Computed properties of Sr3Sc2Ag2O5Se2 (I4/mmm)

This crystal was built from Sr3Sc2Cu2O5Se2 (I4/mmm) by replacing Cu by Ag.

Our DFT code relaxed the cell in r2SCAN, with our DFT code's soft PAW datasets, plane waves to 500 eV, Gaussian smearing of 0.02 eV. That geometry also served for the hybrid HSE06 (our DFT code). A copy was also relaxed with PBEsol (our DFT code).

Computing times, on virtual CPUs of a shared AMD EPYC server
Method | k-points | One run
r2SCAN (our DFT code) | 6×6×6 | 74 s on 1 CPU
PBEsol (our DFT code) | 6×6×6 | 46 s on 1 CPU
r2SCAN+D3(BJ) (our DFT code) | 6×6×6 | 45 s on 1 CPU
TASK (VASP) | 6×6×6 | not given
HSE06 (our DFT code) | 3×3×3 | 42 s on 2 CPUs
DD-RSH-CAM (VASP) | 3×3×3 | not given
One run is the wall time to compute the 14-atom cell from scratch, at fixed geometry with those k-points, plus any analysis of its bands, orbitals and charges, which differs between methods. One run of DD-RSH-CAM (VASP) leaves out the run for its permittivity.

Property | Method and value
Band gap (eV) | r2SCAN gives 1.77, HSE06 gives 2.32, PBEsol gives 1.30
Formation energy (eV/atom) | r2SCAN gives −2.638, PBEsol gives −2.450
Volume per atom (Å³) | r2SCAN gives 17.09, PBEsol gives 16.58
Bulk modulus (GPa) | PBEsol gives 91

In r2SCAN the gap is direct; the valence edge is mainly Se p. The hybrid DD-RSH-CAM in the program VASP disagrees on the band gap, giving 3.22 eV.

The measured lattice constant a is 4.13402 Å (Ogino et al., 2020), while r2SCAN gives 4.134 Å. The measured lattice constant c is 27.808 Å (Ogino et al., 2020), while r2SCAN gives 28.003 Å. The measured band gap is 2.4 eV at 295 K (Ogino et al., 2020), while HSE06 gives 2.32 eV.

At 0 K, r2SCAN finds a vibration that is very soft or unstable.

The crystal is tetragonal (I4/mmm). Its primitive cell in fractional coordinates:
a, b, c = 4.134, 4.134, 14.303 Å; α, β, γ = 98.31°, 81.69°, 90°
O 0.5 0.5 0
O 0.5788 0.9212 0.8424
O 0.4212 0.0788 0.1577
O 0.0788 0.4212 0.8424
O 0.9212 0.5788 0.1577
Sc 0.4298 0.5702 0.1403
Sc 0.5702 0.4298 0.8597
Ag 0.75 0.75 0.5
Ag 0.25 0.25 0.5
Se 0.3158 0.6842 0.3684
Se 0.6842 0.3158 0.6316
Sr 0 0 0
Sr 0.1325 0.8675 0.7349
Sr 0.8675 0.1325 0.2651